Hexagonal Mn6AlGe from first principles

Mn6AlGe was built from Mn6GaGe (P-6m2) by replacing Ga by Al.

How was it computed?
Structure relaxed by r2SCAN in a DFT program. Relaxed separately: the hybrid HSE06 and PBEsol.

Computing times, on virtual CPUs of a shared Intel Xeon server
Method | k-points | One run
r2SCAN | 9×9×10 | 2.7 min on 2 CPUs
PBEsol | 9×9×10 | 2.7 min on 1 CPU
r2SCAN+rVV10 | 9×9×10 | 3.1 min on 1 CPU
HSE06 | 7×7×8 | 2.7 min on 16 CPUs
PBEsol+DMFT (w2dynamics) | 12×10×10 | not given
One run is the wall time to compute the 8-atom cell from scratch, at fixed geometry with those k-points, plus any analysis of its bands, orbitals and charges, which differs between methods. DMFT's k-points and times are for primitive cells, which can have fewer atoms, and one run covers its bands and all the iterations of its loop.

r2SCAN tends to overstate a metal's moments. The formation energy's elemental references include antiferromagnetic fcc Mn. HSE06 tends to make a metal's bands too wide and its moments too large, so a GGA is often nearer to measurement. Bulk Mn6AlGe was computed with parallel spins. At its relaxed geometry under PBEsol, the lower of two antiparallel starts ends about 25 meV per magnetic atom lower, so the moment, gap and stability given are not the ground state's. That test may not hold for r2SCAN, which finds much larger moments.

Where are the atoms?
The crystal is hexagonal (P-6m2). Its primitive cell in POSCAR format:
Mn6AlGe
1.0
5.4545 0 0
-2.7273 4.7237 0
0 0 4.3903
Mn Al Ge
6 1 1
Direct
0.4981 0.5019 0
0.0039 0.5019 0
0.4981 0.9961 0
0.835 0.165 0.5
0.33 0.165 0.5
0.835 0.67 0.5
0 0 0
0.3333 0.6667 0.5

What does the calculation predict?
Formation energy (eV/atom): r2SCAN gives −0.107, HSE06 gives −0.003, PBEsol gives −0.048
Spin moment per atom (μB): r2SCAN gives 2.57, HSE06 gives 3.14, PBEsol gives 0.95
Volume per atom (Å³): r2SCAN gives 14.14, HSE06 gives 16.62, PBEsol gives 11.47
Bulk modulus (GPa): r2SCAN gives 56

It has no band gap in r2SCAN, and the states at the Fermi level are mainly Mn d. It has none in HSE06 either. The machine-learned potential MACE-MPA-0 disagrees on the bulk modulus, giving 99 GPa. Dynamical mean-field theory (PBEsol+DMFT in w2dynamics; U = 6 eV and J = 0.76 eV on Mn d) describes the paramagnet at 600 K. Such results depend on U and J. The paramagnet is a bad metal, in which d electrons of Mn scatter too strongly to form quasiparticles, so it has no mass enhancement. It has unscreened d moments of up to 3.1 μB.

What is known of its stability?
At 0 K, PBEsol finds it unstable against strain.